Relaxed structures: InGa3Te3Se

In InGa3Te3Se, a fraction x of the In atoms was replaced by Al. Every composition used one cell of 16 atoms with 2 of these sites, and the atoms and the lattice relaxed.

InGa3Te3Se (Cm), relaxed in rev-vdW-DF2 (VASP):
{"group": "Cm", "cell": {"a": 7.079, "b": 4.097, "c": 16.902, "beta": 90.01}, "sites": [["Ga", "2a", 0.0005, 0, 0.8249], ["Ga", "2a", 0.3327, 0, 0.1804], ["Ga", "2a", 0.3328, 0, 0.3254], ["In", "2a", 0.0006, 0, 0.669], ["Se", "2a", 0.3342, 0, 0.5938], ["Te", "2a", 0.3341, 0, 0.9013], ["Te", "2a", 0.4991, 0.5, 0.104], ["Te", "2a", 0.4993, 0.5, 0.4012]]}

AlGa3Te3Se (Cm), relaxed in rev-vdW-DF2 (VASP):
{"group": "Cm", "cell": {"a": 6.96, "b": 4.026, "c": 16.736, "beta": 90.02}, "sites": [["Al", "2a", 0.0008, 0, 0.3322], ["Ga", "2a", 0.0009, 0, 0.1834], ["Ga", "2a", 0.3322, 0, 0.6735], ["Ga", "2a", 0.3328, 0, 0.8196], ["Se", "2a", 0.3343, 0, 0.3939], ["Te", "2a", 0.3343, 0, 0.1042], ["Te", "2a", 0.4987, 0.5, 0.5947], ["Te", "2a", 0.4994, 0.5, 0.8984]]}
